Sb2Ga2STe3Se2 (Cm)

Sb2Ga2STe3Se2 was modelled from In2Ga2SSe5 (Cm; itself made from In2Se3 by substitution) by replacing In by Sb, then replacing 60% of the Se by Te in an ordered pattern.

Method
VASP relaxed the cell in r2SCAN+D3(BJ), with PBE PAW potentials (S, Ga_d, Se, Sb, Te), a 450 eV cutoff, Gaussian smearing of 0.1 eV. A copy was also relaxed with rev-vdW-DF2 (VASP).

Computing times, on virtual CPUs of a shared Intel Xeon server
Method | k-points | One run
r2SCAN+D3(BJ) (VASP) | 8×5×8 | not given
r2SCAN+D3(BJ) (GPAW) | 8×5×8 | 17 min on 8 CPUs
rev-vdW-DF2 (VASP) | 8×5×8 | not given
v2-sregTM (VASP) | 8×5×8 | not given
One run is the wall time to compute the 10-atom cell from scratch, at fixed geometry with those k-points, plus any analysis of its bands, orbitals and charges, which differs between methods.

A machine-learned potential finds that this structure, once disturbed, distorts and gains at least 15 meV per atom. The formation energy's elemental references include the S8 molecule. The density of states is a broadened average over interpolated bands, and can be 20% or more from the value at the Fermi level itself.

Structure
The crystal is monoclinic (Cm). Its primitive cell in POSCAR format:
Sb2Ga2STe3Se2
1.0
0 -3.8886 0
7.0275 0 0.0454
-3.9643 1.9443 9.9081
S Ga Te Se Sb
1 2 3 2 2
Direct
0.9941 0.9537 0.9882
0.8931 0.2556 0.7862
0.4122 0.7911 0.8244
0.8348 0.5314 0.6696
0.6878 0.0141 0.3757
0.491 0.4639 0.9819
0.3427 0.0122 0.6854
0.1636 0.4842 0.3271
0.585 0.2376 0.1699
0.0957 0.7562 0.1915

Properties
Property | Method and value
Formation energy (eV/atom) | r2SCAN+D3(BJ) gives −0.269, rev-vdW-DF2 gives −0.236
Volume per atom (Å³) | r2SCAN+D3(BJ) gives 27.15, rev-vdW-DF2 gives 27.18
Density of states within 0.4 eV of E_F (states/eV per atom) | r2SCAN+D3(BJ) gives 0.15, rev-vdW-DF2 gives 0.24

It has no band gap in r2SCAN+D3(BJ).